Relaxed structures: ZnSe

In ZnSe, one Zn atom in 16 was replaced by Al, Cu or Ga. All runs used one cell of 32 atoms, in which the atoms and the lattice relaxed.

Al substituting for Zn in ZnSe (F-43m), 1 in 16, relaxed in PBEsol (VASP):
{"group": "I-43m", "cell": {"a": 11.35}, "sites": [["Al", "2a", 0, 0, 0], ["Se", "8c", 0.1239, 0.1239, 0.1239], ["Se", "24g", 0.1242, 0.3746, 0.3746], ["Zn", "6b", 0, 0, 0.5], ["Zn", "24g", 0.003, 0.2512, 0.7488]]}

Cu substituting for Zn in ZnSe (F-43m), 1 in 16, relaxed in PBEsol (VASP):
{"group": "I-43m", "cell": {"a": 11.25}, "sites": [["Cu", "2a", 0, 0, 0], ["Se", "8c", 0.1221, 0.1221, 0.1221], ["Se", "24g", 0.125, 0.125, 0.6256], ["Zn", "6b", 0, 0, 0.5], ["Zn", "24g", 0.0018, 0.2487, 0.2487]]}

Ga substituting for Zn in ZnSe (F-43m), 1 in 16, spin-polarized, relaxed in PBEsol (VASP):
{"group": "I-43m", "cell": {"a": 11.337}, "sites": [["Ga", "2a", 0, 0, 0], ["Se", "8c", 0.1301, 0.1301, 0.1301], ["Se", "24g", 0.1241, 0.1241, 0.6254], ["Zn", "6b", 0, 0, 0.5], ["Zn", "24g", 0.0003, 0.2521, 0.7479]]}
